Relaxed structures: CsTl2NbTe4

Films of CsTl2NbTe4 were cut with (001) or (100) faces. Each has the bulk's composition, and bare surfaces. Indices refer to the conventional cell of the ordered crystal (I-42m). The in-plane lattice was held at the bulk's, and all atoms relaxed.

CsTl2NbTe4 (I-42m), relaxed in PBEsol:
{"group": "I-42m", "cell": {"a": 8.199, "c": 9.009}, "sites": [["Cs", "2a", 0, 0, 0], ["Nb", "2b", 0, 0, 0.5], ["Te", "8i", 0.1888, 0.1888, 0.3431], ["Tl", "4c", 0, 0.5, 0]]}

The (001) surface of CsTl2NbTe4 (I-42m), 9.0 Å film, relaxed in HSE06:
16
Lattice="8.4013 0 0 0 8.4013 0 0 0 20.3422" pbc="T T F"
Te 1.551 1.551 6.497
Te 6.851 6.851 6.497
Cs 4.201 4.201 7.788
Nb 0 0 7.885
Tl 4.201 0 8.002
Tl 0 4.201 8.002
Te 6.854 1.547 9.322
Te 1.547 6.854 9.322
Te 2.654 2.654 11.02
Te 5.748 5.748 11.02
Tl 4.201 0 12.34
Tl 0 4.201 12.34
Nb 4.201 4.201 12.457
Cs 0 0 12.555
Te 5.751 2.65 13.845
Te 2.65 5.751 13.845

The (001) surface of CsTl2NbTe4 (I-42m), 9.0 Å film, relaxed in PBEsol:
16
Lattice="8.1984 0 0 0 8.1984 0 0 0 20.3422" pbc="T T F"
Te 1.545 1.545 6.648
Te 6.653 6.653 6.648
Cs 4.099 4.099 7.761
Nb 0 0 8.039
Tl 4.099 0 8.174
Tl 0 4.099 8.174
Te 6.65 1.548 9.471
Te 1.548 6.65 9.471
Te 2.551 2.551 10.872
Te 5.647 5.647 10.872
Tl 4.099 0 12.168
Tl 0 4.099 12.168
Nb 4.099 4.099 12.303
Cs 0 0 12.581
Te 5.645 2.554 13.694
Te 2.554 5.645 13.694

The (001) surface of CsTl2NbTe4 (I-42m), 9.0 Å film, relaxed in r2SCAN:
16
Lattice="8.3821 0 0 0 8.3821 0 0 0 20.3422" pbc="T T F"
Te 1.552 1.552 6.541
Te 6.83 6.83 6.541
Cs 4.191 4.191 7.72
Nb 0 0 7.946
Tl 4.191 0 8.092
Tl 0 4.191 8.092
Te 6.829 1.553 9.398
Te 1.553 6.829 9.398
Te 2.638 2.638 10.944
Te 5.744 5.744 10.944
Tl 4.191 0 12.25
Tl 0 4.191 12.25
Nb 4.191 4.191 12.396
Cs 0 0 12.622
Te 5.743 2.639 13.801
Te 2.639 5.743 13.801

The (100) surface of CsTl2NbTe4 (I-42m), 12.3 Å film, relaxed in HSE06:
24
Lattice="8.4013 0 0 0 9.3756 0 0 0 24.2886" pbc="T T F"
Te 5.818 1.39 6.495
Te 2.584 7.986 6.495
Cs 4.201 4.688 7.609
Tl 0 0 7.975
Nb 4.201 0 7.952
Tl 0 4.688 8.354
Te 2.674 1.521 9.475
Te 5.727 7.855 9.475
Te 6.836 3.249 10.636
Te 1.566 6.127 10.636
Cs 0 0 12.144
Tl 4.201 0 12.144
Nb 0 4.688 12.144
Tl 4.201 4.688 12.144
Te 1.566 3.249 13.652
Te 6.836 6.127 13.652
Te 5.727 1.521 14.813
Te 2.674 7.855 14.813
Tl 0 4.688 15.935
Tl 0 0 16.313
Nb 4.201 0 16.337
Cs 4.201 4.688 16.68
Te 2.584 1.39 17.793
Te 5.818 7.986 17.793

The (100) surface of CsTl2NbTe4 (I-42m), 12.3 Å film, relaxed in PBEsol:
24
Lattice="8.1984 0 0 0 9.0093 0 0 0 24.2886" pbc="T T F"
Te 5.774 1.346 6.627
Te 2.424 7.663 6.627
Cs 4.099 4.505 7.728
Nb 4.099 0 8.061
Tl 0 0 8.193
Tl 0 4.505 8.415
Te 2.589 1.525 9.59
Te 5.609 7.484 9.59
Te 6.611 3.072 10.645
Te 1.587 5.937 10.645
Cs 0 0 12.144
Tl 4.099 0 12.144
Nb 0 4.505 12.144
Tl 4.099 4.505 12.144
Te 1.587 3.072 13.643
Te 6.611 5.937 13.643
Te 5.609 1.525 14.698
Te 2.589 7.484 14.698
Tl 0 4.505 15.874
Tl 0 0 16.096
Nb 4.099 0 16.228
Cs 4.099 4.505 16.56
Te 2.424 1.346 17.662
Te 5.774 7.663 17.662

The (100) surface of CsTl2NbTe4 (I-42m), 12.3 Å film, relaxed in r2SCAN:
24
Lattice="8.3821 0 0 0 9.2795 0 0 0 24.2886" pbc="T T F"
Te 5.847 1.368 6.511
Te 2.535 7.911 6.511
Cs 4.191 4.64 7.624
Nb 4.191 0 7.969
Tl 0 0 8.063
Tl 0 4.64 8.342
Te 2.677 1.547 9.505
Te 5.705 7.732 9.505
Te 6.809 3.194 10.622
Te 1.573 6.086 10.622
Cs 0 0 12.144
Tl 4.191 0 12.144
Nb 0 4.64 12.144
Tl 4.191 4.64 12.144
Te 1.573 3.194 13.666
Te 6.809 6.086 13.666
Te 5.705 1.547 14.784
Te 2.677 7.732 14.784
Tl 0 4.64 15.947
Tl 0 0 16.226
Nb 4.191 0 16.319
Cs 4.191 4.64 16.665
Te 2.535 1.368 17.778
Te 5.847 7.911 17.778
